Tl2Ga2SeS3 (Pma2)

This crystal was derived from In2Ga2SeTe3 (Fmm2; itself made from InGaTe2 by substitution) by replacing In by Tl, then rearranging the Se and Te atoms into a pattern of space group Pma2, then replacing Te by S.

How was it computed?
Structure relaxed by PBEsol in the program GPAW. Also run on that structure: the hybrid HSE06 (VASP). Relaxed separately: the machine-learned potential PET-OMAD-S.

Computing times, on virtual CPUs of a shared server
Method | k-points | One run
PBEsol (GPAW) | 4×3×4 | 4.5 min on 4 CPUs
r2SCAN (VASP) | 4×3×4 | not given
HSE06 (VASP) | 2×2×2 | not given
PET-OMAD-S | n/a | under 1 s on 1 CPU
One run is the wall time to compute the 16-atom cell from scratch, at fixed geometry with those k-points, plus any analysis of its bands, orbitals and charges, which differs between methods.

A machine-learned potential finds that this structure, once disturbed, distorts and gains at least 15 meV per atom. Spin-orbit coupling is left out of the properties listed below, though the crystal holds Tl. The formation energy's elemental references include the S8 molecule.

Where are the atoms?
The crystal is orthorhombic, Pma2 (No. 28), with a = 6.239 Å, b = 7.768 Å, c = 7.772 Å. Its sites are Ga 2b (0, 1/2, 0.000), 2a (0, 0, 0.503); Se 2c (3/4, 0.171, 0.673); S 2c (1/4, 0.656, 0.159), 2c (1/4, 0.156, 0.345), 2c (1/4, 0.341, 0.844); Tl 2a (0, 0, 0.010), 2b (0, 1/2, 0.495).

What does the calculation predict?
Method | Band gap (eV) | Formation energy (eV/atom) | Volume per atom (Å³) | Harmonic-mean electron mass (m_e)
PBEsol | 0.37 | −0.582 | 23.54 | 0.314
HSE06 | 1.10 | n/a | n/a | n/a
PET-OMAD-S | n/a | −0.588 | 23.56 | n/a

In PBEsol the gap is direct in this ordered cell; the valence edge is mainly S p and Tl s; the conduction edge is mainly Tl p. Local-orbital PBEsol in the program CP2K has no result, as it failed a test of convergence.

What is known of its stability?
At 0 K, PET-OMAD-S finds a vibration that is very soft or unstable.